Relaxed structures: CsRbNaScF6

In CsRbNaScF6, one Cs atom in 4 was replaced by K, Sr or Ba. All runs used one cell of 40 atoms, in which the atoms and the lattice relaxed.

K substituting for Cs in CsRbNaScF6 (F-43m), 1 in 4, relaxed in PBEsol (GPAW):
{"group": "P-43m", "cell": {"a": 8.649}, "sites": [["Cs", "3d", 0, 0, 0.5], ["F", "12i", 0.0187, 0.2518, 0.7482], ["F", "12i", 0.2546, 0.2546, 0.5148], ["K", "1b", 0.5, 0.5, 0.5], ["Na", "4e", 0.2503, 0.2503, 0.2503], ["Rb", "1a", 0, 0, 0], ["Rb", "3c", 0, 0.5, 0.5], ["Sc", "4e", 0.2528, 0.2528, 0.7472]]}

Sr substituting for Cs in CsRbNaScF6 (F-43m), 1 in 4, spin-polarized, relaxed in PBEsol (GPAW):
{"group": "P-43m", "cell": {"a": 8.619}, "sites": [["Cs", "3d", 0, 0, 0.5], ["F", "12i", 0.0185, 0.2554, 0.7446], ["F", "12i", 0.2689, 0.2689, 0.5087], ["Na", "4e", 0.2482, 0.2482, 0.2482], ["Rb", "1a", 0, 0, 0], ["Rb", "3c", 0, 0.5, 0.5], ["Sc", "4e", 0.2554, 0.2554, 0.7446], ["Sr", "1b", 0.5, 0.5, 0.5]]}

Ba substituting for Cs in CsRbNaScF6 (F-43m), 1 in 4, spin-polarized, relaxed in PBEsol (GPAW):
{"group": "P-43m", "cell": {"a": 8.653}, "sites": [["Ba", "1b", 0.5, 0.5, 0.5], ["Cs", "3d", 0, 0, 0.5], ["F", "12i", 0.0176, 0.254, 0.746], ["F", "12i", 0.2645, 0.2645, 0.5106], ["Na", "4e", 0.248, 0.248, 0.248], ["Rb", "1a", 0, 0, 0], ["Rb", "3c", 0, 0.5, 0.5], ["Sc", "4e", 0.2531, 0.2531, 0.7469]]}
